Relaxed structures: Sb4SeTe5

One point defect at a time was put into a sheet of Sb4SeTe5: Sb vacancy (next to 2 Se and 4 Te); Sb-on-Te antisite (site 1 of 3); Te vacancy (site 2 of 3). The perfect cell has 20 atoms. Its lattice was held, and the atoms relaxed.

A neutral Sb vacancy (next to 2 Se and 4 Te) in a sheet of Sb4SeTe5, 20-atom cell, relaxed in PBEsol (VASP):
19
Lattice="7.265 4.1967 0 -7.265 4.1967 0 0 0 20.4063" pbc="T T F"
Te -1.137 6.295 6.605
Te -1.086 2.098 6.653
Te -4.836 4.163 6.797
Te 2.429 4.23 6.797
Sb -2.289 4.178 8.297
Sb 4.976 4.216 8.297
Sb 1.237 6.295 8.499
Sb 1.28 2.098 8.611
Te -3.529 2.098 10.255
Se -7.175 4.224 10.298
Se 0.09 4.169 10.298
Te -3.564 6.295 10.423
Sb -0.967 2.098 12.052
Sb -4.732 4.193 12.157
Sb 2.533 4.2 12.157
Te -0.756 6.295 12.385
Te -2.235 4.218 13.762
Te 5.03 4.175 13.762
Te 1.339 2.098 13.9

A neutral Sb-on-Te antisite (site 1 of 3) in a sheet of Sb4SeTe5, 20-atom cell, relaxed in PBEsol (VASP):
20
Lattice="7.265 4.1967 0 -7.265 4.1967 0 0 0 20.4063" pbc="T T F"
Te -1.189 2.072 6.532
Te -1.189 6.321 6.532
Te -4.887 4.197 6.659
Te 2.393 4.197 6.666
Sb -2.381 4.197 8.207
Sb 4.891 4.197 8.308
Sb 1.136 2.08 8.396
Sb 1.136 6.314 8.396
Se 7.25 4.197 10.067
Te -3.624 2.124 10.194
Se -0.004 4.197 10.198
Te -3.624 6.269 10.194
Sb 2.373 4.197 12.044
Sb -1.189 2.158 12.105
Sb -1.189 6.235 12.105
Sb -4.798 4.197 12.227
Te 4.844 4.197 13.713
Te 1.209 2.119 13.843
Sb -2.369 4.197 13.834
Te 1.209 6.275 13.843

A neutral Te vacancy (site 2 of 3) in a sheet of Sb4SeTe5, 20-atom cell, relaxed in PBEsol (VASP):
19
Lattice="7.265 4.1967 0 -7.265 4.1967 0 0 0 20.4063" pbc="T T F"
Te -1.154 2.098 6.521
Te -1.197 6.295 6.568
Te -4.912 4.209 6.704
Te 2.353 4.185 6.704
Sb -2.389 4.184 8.228
Sb 4.876 4.21 8.228
Sb 1.172 6.295 8.419
Sb 1.126 2.098 8.452
Se -0.021 4.194 10.189
Se 7.244 4.2 10.189
Te -3.61 6.295 10.177
Te -3.63 2.098 10.313
Sb 2.312 4.149 12.048
Sb -4.953 4.244 12.048
Sb -0.932 2.098 12.054
Sb -1.165 6.295 12.118
Te -2.413 4.157 13.675
Te 4.852 4.237 13.675
Te 1.233 6.295 13.824
